Relaxed structures: ZrO2

One point defect at a time was put into ZrO2: O vacancy (4-fold site); Zr interstitial; Li interstitial. The perfect cell has 24 atoms. Its lattice was held, and the atoms relaxed.

A neutral O vacancy (4-fold site) in ZrO2 (P21/c), 24-atom cell, relaxed in PBE (Quantum ESPRESSO):
23
Lattice="4.2978 0 5.2924 -5.1901 5.2426 0.012 -5.1901 -5.2426 0.012" pbc="T T T"
O -2.367 1.347 0.138
O -5.663 -0.907 0.807
O -0.478 -0.911 0.784
Zr -9.132 0.241 1.149
Zr -3.966 0.243 1.128
Zr -1.71 -2.383 1.536
Zr -1.691 2.865 1.546
O -5.18 1.703 1.838
O -5.175 -3.528 1.876
O -3.289 -1.266 2.521
O -3.259 3.97 2.539
O -2.795 -3.966 2.747
O -2.818 1.285 2.841
O -0.898 3.539 3.446
O -0.949 -1.735 3.458
Zr -4.382 -2.848 3.767
Zr -4.403 2.399 3.777
Zr -2.133 -0.238 4.178
Zr 3.081 -0.239 4.192
O -5.582 0.904 4.521
O -0.424 0.912 4.505
O 1.493 -1.416 5.175
O -3.716 -1.318 5.183

A neutral Zr interstitial in ZrO2 (P21/c), 24-atom cell, relaxed in PBE (Quantum ESPRESSO):
25
Lattice="4.2978 0 5.2924 -5.1901 5.2426 0.012 -5.1901 -5.2426 0.012" pbc="T T T"
O -7.732 1.282 0.073
O -2.394 1.38 0.148
O -5.603 4.223 0.692
O -5.545 -1.057 0.771
Zr -3.902 0.239 1.083
Zr -4.078 -4.97 1.201
Zr -1.697 -2.421 1.54
Zr -1.722 2.872 1.559
O -5.366 1.493 2.104
O -0.186 1.584 2.086
O -3.256 -1.342 2.536
O -3.27 4.006 2.552
O -2.867 -3.921 2.77
O -2.944 1.282 2.806
O -0.795 -1.45 3.213
O -0.917 3.643 3.439
Zr -4.607 -0.015 3.7
Zr -4.412 -2.877 3.805
Zr -4.422 2.641 3.791
Zr 2.979 -0.096 4.222
Zr -1.99 -0.22 4.267
O -0.568 1.164 4.742
O -0.739 -3.901 4.761
O -3.68 -1.351 5.204
O 1.493 -1.28 5.229

A neutral Li interstitial in ZrO2 (P21/c), 24-atom cell, relaxed in PBE (Quantum ESPRESSO):
25
Lattice="4.2978 0 5.2924 -5.1901 5.2426 0.012 -5.1901 -5.2426 0.012" pbc="T T T"
O -7.504 1.347 0.114
O -2.295 1.415 0.09
O -5.677 -0.942 0.788
O -0.502 -0.869 0.852
Zr -3.951 0.193 1.074
Zr -9.139 0.251 1.136
Zr -1.688 -2.404 1.559
Zr -1.847 2.915 1.676
O -5.16 -3.413 1.767
O -5.112 1.73 1.826
O -3.3 -1.273 2.552
O -3.416 4.028 2.624
O -2.724 1.238 2.712
O -2.803 -3.956 2.764
O -0.974 -1.835 3.537
O -0.99 3.516 3.501
Zr -4.405 -2.824 3.74
Zr -4.28 2.364 3.704
Zr -2.164 -0.22 4.196
Zr 3.006 -0.216 4.224
O -5.606 0.898 4.503
O -0.39 0.87 4.458
Li -1.274 -2.854 5.094
O 1.457 -1.363 5.206
O -3.79 -1.326 5.215
